Monoclinic Sr4SiGeF16 from first principles

Sr4SiGeF16 was modelled from Sr2SiF8 (C2/m) by replacing 50% of the Si by Ge in an ordered pattern.

The geometry is from HSE06 (VASP, 520 eV cutoff) under symmetry constraints. Values from r2SCAN (VASP) and the machine-learned potential PET-MAD-S 1.6 follow a separate relaxation.

Computing times, on virtual CPUs of a shared AMD EPYC server
Method | k-points | One run
HSE06 (VASP) | 2×2×2 | 8 min on 16 CPUs
r2SCAN (VASP) | 4×4×4 | 4.4 min on 16 CPUs
MS0 (VASP) | 4×4×4 | 7.3 min on 16 CPUs
DD-r2SCANH (VASP) | 2×2×2 | 5.6 min on 16 CPUs
PET-MAD-S 1.6 | n/a | under 1 s on 1 CPU
One run is the wall time to compute the 22-atom cell from scratch, at fixed geometry with those k-points, plus any analysis of its bands, orbitals and charges, which differs between methods. One run of DD-r2SCANH (VASP) leaves out the run for its permittivity. Semilocal runs correct the energies, forces and stresses of HSE06 (VASP) for a coarse k-mesh, and a single run's time leaves them out.

The HSE06 k-mesh is coarse, which can put its gap about 0.1 eV off.

data_Sr4SiGeF16
_symmetry_space_group_name_H-M 'C2/m'
_symmetry_Int_Tables_number 12
_cell_length_a 11.08
_cell_length_b 7.468
_cell_length_c 9.367
_cell_angle_alpha 90
_cell_angle_beta 123.38
_cell_angle_gamma 90
loop_
_atom_site_label
_atom_site_fract_x
_atom_site_fract_y
_atom_site_fract_z
F1 0.106 0 0.7122
F2 0.1127 0 0.2247
F3 0.4055 0 0.308
F4 0.5917 0 0.1898
F5 0.109 0.1614 0.4951
F6 0.3834 0.3307 0.0051
Ge1 0 0 0
Si1 0 0 0.5
Sr1 0.333 0 0.0086
Sr2 0.3373 0 0.5145

Band gap (eV): HSE06 gives 7.97, r2SCAN gives 6.41
Formation energy (eV/atom): HSE06 gives −3.596, r2SCAN gives −3.730, PET-MAD-S 1.6 gives −3.747
Volume per atom (Å³): HSE06 gives 14.71, r2SCAN gives 14.46, PET-MAD-S 1.6 gives 14.46
Harmonic-mean electron mass (m_e): r2SCAN gives 0.788

In HSE06 the gap is direct in this ordered cell; the valence edge is mainly F p; the conduction edge is mainly Ge s and F p. The hybrid DD-r2SCANH in the program VASP disagrees on the band gap, giving 11.62 eV.

At 0 K, PET-MAD-S 1.6 finds almost no stiffness against one strain.